Relaxed structures: In3GaN4

In In3GaN4, one Ga atom in 4 was replaced by Al, Si or Cd. All runs used one cell of 32 atoms, in which the atoms and the lattice relaxed.

Al substituting for Ga in In3GaN4 (Pm), 1 in 4, relaxed in PBEsol (Quantum ESPRESSO):
32
Lattice="-5.5609 0 5.965 5.5743 0 5.9774 -5.5676 6.8555 -0.0062" pbc="T T T"
Al 0.015 0 0.984
N -3.607 3.425 1.005
N -0.583 1.672 1.846
In -2.766 1.711 1.949
In -2.785 5.15 1.945
N -3.42 1.713 3.961
In 0.007 1.707 3.966
N 2.149 1.709 3.971
In -5.56 5.148 3.96
N -3.418 5.146 3.965
In -2.781 0 5.026
In 2.81 0 5.028
In -2.773 3.428 5.015
N -0.632 0 5.11
N -6.19 3.432 5.097
N -0.623 3.424 5.103
N -3.65 0 6.974
Ga 0.02 0 6.958
N 1.963 0 6.981
Ga -5.548 3.421 6.952
N -3.6 3.43 6.976
Ga 0.02 3.434 6.958
N -0.6 1.715 7.846
N -6.168 5.14 7.839
N -0.576 5.184 7.818
In -2.778 1.705 7.916
In -2.759 5.145 7.92
In -5.555 5.148 9.945
N -3.413 5.143 9.932
In 0.013 1.708 9.951
In -2.766 3.427 10.986
N -0.598 0 11.121

Si substituting for Ga in In3GaN4 (Pm), 1 in 4, relaxed in PBEsol (Quantum ESPRESSO):
32
Lattice="-5.569 0 5.9614 5.585 0 5.9764 -5.577 6.8355 -0.0075" pbc="T T T"
Si 0.017 0 0.982
N -3.61 3.41 1.005
N -0.552 1.539 1.792
In -2.765 1.689 1.941
In -2.803 5.135 1.945
N -3.418 1.707 3.952
In 0.018 1.676 3.967
N 2.16 1.691 3.971
N -3.417 5.145 3.964
In -5.559 5.16 3.96
In -2.797 0 5.026
In 2.83 0 5.047
In -2.769 3.42 5.007
N -0.658 0 5.13
N -6.195 3.43 5.082
N -0.618 3.406 5.09
Ga -5.542 3.418 6.925
Ga 0.035 3.417 6.932
N -3.776 0 6.966
Ga 0.011 0 6.966
N 1.948 0 6.977
N -3.602 3.425 6.974
N -6.196 5.117 7.846
N -0.544 5.296 7.761
In -2.795 1.7 7.914
N -0.619 1.718 7.854
In -2.757 5.147 7.91
In -5.55 5.128 9.945
N -3.41 5.128 9.921
In 0.027 1.707 9.952
In -2.761 3.415 10.976
N -0.554 0 11.234

Cd substituting for Ga in In3GaN4 (Pm), 1 in 4, relaxed in PBEsol (Quantum ESPRESSO):
32
Lattice="-5.6116 0 5.9849 5.6214 0 5.994 -5.6165 6.9438 -0.0046" pbc="T T T"
Cd -0.024 0 1.037
N -3.651 3.488 1.003
In -2.832 1.759 1.959
N -0.696 1.956 1.984
In -2.754 5.191 1.958
N -3.462 1.731 3.996
In 0.007 1.776 4.003
N 2.152 1.763 3.976
In -5.609 5.168 3.998
N -3.464 5.181 3.971
In -2.756 0 5.016
In 2.78 0 4.993
In -2.793 3.465 5.034
N -0.587 0 5.084
N -6.255 3.45 5.135
N -0.639 3.494 5.139
N -3.43 0 7.008
Ga 0.026 0 6.967
N 2.001 0 6.994
Ga 0.013 3.446 6.996
Ga -5.604 3.498 6.991
N -3.646 3.455 6.992
N -0.564 1.717 7.84
N -6.181 5.227 7.836
In -2.749 1.753 7.948
In -2.827 5.185 7.949
N -0.691 4.988 7.973
In 0.01 1.743 9.959
In -5.606 5.201 9.955
N -3.457 5.213 9.985
N -0.715 0 10.904
In -2.788 3.479 11.023

Cd substituting for Ga in In3GaN4 (Pm), 1 in 4, relaxed in r2SCAN (VASP):
32
Lattice="-5.6325 0 6.0227 5.64 0 6.0297 -5.6363 6.9825 -0.0035" pbc="T T T"
Cd -0.028 0 1.042
N -3.669 3.508 1.009
In -2.847 1.771 1.972
N -0.699 1.978 2
In -2.767 5.219 1.97
N -3.471 1.741 4.02
In 0.005 1.789 4.03
N 2.162 1.774 3.999
In -5.631 5.193 4.027
N -3.474 5.208 3.996
In -2.766 0 5.046
In 2.785 0 5.021
N -0.583 0 5.119
In -2.807 3.484 5.067
N -6.276 3.468 5.173
N -0.64 3.514 5.177
N -3.435 0 7.05
Ga 0.028 0 7.009
N 2.008 0 7.036
Ga -5.627 3.518 7.036
N -3.665 3.474 7.035
Ga 0.009 3.464 7.04
N -0.564 1.726 7.883
N -6.2 5.257 7.88
In -2.763 1.763 7.997
N -0.695 5.004 8.026
In -2.843 5.212 7.998
In 0.008 1.753 10.019
In -5.628 5.229 10.015
N -3.468 5.242 10.047
N -0.721 0 10.962
In -2.803 3.498 11.094
